Ti2GeN (P63/mmc)

The starting structure is a calculated one from the Alexandria database (agm002224396).

How was it computed?
The geometry is from r2SCAN (our DFT code, 500 eV cutoff) under symmetry constraints. Values from the hybrid HSE06 (our DFT code) and PBEsol (our DFT code) follow a separate relaxation.

Computing times, on virtual CPUs of a shared AMD EPYC server
Method | k-points | One run
r2SCAN (our DFT code) | 14×14×3 | 25 s on 1 CPU
PBEsol (our DFT code) | 14×14×3 | 16 s on 1 CPU
TM (VASP) | 14×14×3 | not given
r2SCAN+rVV10 (VASP) | 14×14×3 | not given
HSE03+SOC (our DFT code) | 11×11×3 | 89 s on 16 CPUs
HSE06 (our DFT code) | 11×11×3 | 33 s on 4 CPUs
PBEsol+DMFT (w2dynamics) | 20×20×4 | not given
One run is the wall time to compute the 8-atom cell from scratch, at fixed geometry with those k-points, plus any analysis of its bands, orbitals and charges, which differs between methods. DMFT's k-points and times are for primitive cells, which can have fewer atoms, and one run covers its bands and all the iterations of its loop.

The resistivity is only the part that phonons cause in a perfect, ordered crystal, by the Boltzmann equation with harmonic phonons and no thermal expansion. In tests, half of 74 compounds measured 1.1 to 2 times r2SCAN's value, or 1.2 to 2.1 times PBEsol's, in part from their defects. A quarter measured more, carbides often several times as much, and a few about a third less than was computed. The mean over directions is the inverse of the mean conductivity, and is near a polycrystal's value. HSE06 tends to make a metal's bands too wide and its moments too large, so a GGA is often nearer to measurement.

Where are the atoms?
data_Ti2GeN
_symmetry_space_group_name_H-M 'P63/mmc'
_symmetry_Int_Tables_number 194
_cell_length_a 3.024
_cell_length_b 3.024
_cell_length_c 12.881
_cell_angle_alpha 90
_cell_angle_beta 90
_cell_angle_gamma 120
loop_
_atom_site_label
_atom_site_fract_x
_atom_site_fract_y
_atom_site_fract_z
N1 0 0 0
Ti1 0.6667 0.3333 0.0893
Ge1 0.3333 0.6667 0.25

What does the calculation predict?
Formation energy (eV/atom): r2SCAN gives −1.304, HSE06 gives −1.262, PBEsol gives −1.357
Volume per atom (Å³): r2SCAN gives 12.75, HSE06 gives 12.55, PBEsol gives 12.49
Resistivity from phonons at 300 K (mean over directions), in μΩ cm: r2SCAN gives 19.9, PBEsol gives 16.8
Bulk modulus (GPa): HSE06 gives 191, PBEsol gives 181

It has no band gap in r2SCAN, and the states at the Fermi level are mainly Ti d. It has none in HSE03+SOC or HSE06 either. Dynamical mean-field theory (PBEsol+DMFT in w2dynamics; U = 4.6 eV and J = 0.57 eV on Ti d; a static U of 6 eV on N p) describes the paramagnet at 600 K. Such results depend on U and J, and some true Mott insulators stay metals. The paramagnet is a Fermi liquid. It has a mass enhancement of 1.2 and no large unscreened d moment.

What is known of its stability?
At 0 K, r2SCAN finds no imaginary vibration in a supercell of 400 atoms.